Relaxed structures: MoS2

One point defect at a time was put into a sheet of strained MoS2: S vacancy; Mo vacancy. The perfect cell has 36 atoms. Its lattice was held, and the atoms relaxed.

A sheet of MoS2, under +1.2% of biaxial strain in its plane, relaxed in PBEsol (GPAW):
36
Lattice="0 11.0069 0 -9.5322 -5.5034 0 0 0 16.1343" pbc="T T F"
S -7.944 -4.586 6.52
S -6.355 -1.834 6.52
S -3.177 -1.834 6.52
S -7.944 0.917 6.52
S -4.766 0.917 6.52
S -1.589 0.917 6.52
S -6.355 3.669 6.52
S -3.177 3.669 6.52
S 0 3.669 6.52
S -4.766 6.421 6.52
S -1.589 6.421 6.52
S 0 9.172 6.52
Mo -7.944 -2.752 8.067
Mo -4.766 -2.752 8.067
Mo -6.355 0 8.067
Mo -3.177 0 8.067
Mo 0 0 8.067
Mo -7.944 2.752 8.067
Mo -4.766 2.752 8.067
Mo -1.589 2.752 8.067
Mo -6.355 5.503 8.067
Mo -3.177 5.503 8.067
Mo 0 5.503 8.067
Mo -1.589 8.255 8.067
S -7.944 -4.586 9.614
S -6.355 -1.834 9.614
S -3.177 -1.834 9.614
S -7.944 0.917 9.614
S -4.766 0.917 9.614
S -1.589 0.917 9.614
S -6.355 3.669 9.614
S -3.177 3.669 9.614
S 0 3.669 9.614
S -4.766 6.421 9.614
S -1.589 6.421 9.614
S 0 9.172 9.614

A neutral S vacancy in a sheet of MoS2, under +1.2% of biaxial strain in its plane, 36-atom cell, relaxed in PBEsol (GPAW):
35
Lattice="0 11.0069 0 -9.5322 -5.5034 0 0 0 16.1343" pbc="T T F"
S -7.944 -4.586 6.484
S -9.509 -1.831 6.511
S -6.378 -1.831 6.511
S -3.179 -1.835 6.542
S -7.944 0.919 6.542
S -4.766 0.917 6.544
S -1.58 0.895 6.511
S -6.34 3.687 6.511
S -3.176 3.668 6.542
S -4.775 6.399 6.511
S -1.589 6.421 6.544
S -0.015 9.191 6.511
Mo -9.495 -5.482 8.028
Mo -7.944 -2.794 8.028
Mo -6.392 5.525 8.028
Mo -4.794 -2.768 8.06
Mo -9.529 -0.005 8.086
Mo -6.358 -0.005 8.086
Mo -3.171 0 8.086
Mo -1.561 2.736 8.06
Mo -7.944 2.784 8.06
Mo -4.769 2.757 8.086
Mo -3.183 5.503 8.086
Mo -1.586 8.26 8.086
S -9.497 -1.895 9.604
S -6.39 -1.895 9.604
S -3.198 -1.846 9.62
S -7.944 0.941 9.62
S -4.766 0.917 9.634
S -1.518 0.917 9.604
S -9.497 3.73 9.604
S -6.39 3.73 9.604
S -3.157 3.657 9.62
S -4.836 6.42 9.604
S -1.589 6.421 9.634

A neutral Mo vacancy in a sheet of MoS2, under +1.2% of biaxial strain in its plane, 36-atom cell, relaxed in PBEsol (GPAW):
35
Lattice="0 11.0069 0 -9.5322 -5.5034 0 0 0 16.1343" pbc="T T F"
S -7.873 -4.546 6.501
S -6.324 -1.824 6.523
S -3.132 -1.808 6.528
S -7.95 0.886 6.523
S -4.79 0.939 6.523
S -1.659 0.958 6.501
S 0 3.616 6.528
S -6.401 3.695 6.528
S -3.208 3.679 6.523
S -4.742 6.442 6.523
S -1.582 6.389 6.523
S 0 9.091 6.501
Mo -7.906 -2.786 8.067
Mo -4.729 -2.73 8.067
Mo -6.355 0 8.067
Mo -3.167 0.049 8.067
Mo -7.991 2.737 8.067
Mo -1.626 2.718 8.067
Mo -4.804 2.773 8.067
Mo -3.177 5.503 8.067
Mo 0 5.46 8.067
Mo -6.366 5.552 8.067
Mo -1.541 8.24 8.067
S -7.873 -4.546 9.633
S -6.324 -1.824 9.611
S -3.132 -1.808 9.606
S -7.95 0.886 9.611
S -4.79 0.939 9.611
S -1.659 0.958 9.633
S 0 3.616 9.606
S -6.401 3.695 9.606
S -3.208 3.679 9.611
S -4.742 6.442 9.611
S -1.582 6.389 9.611
S 0 9.091 9.633
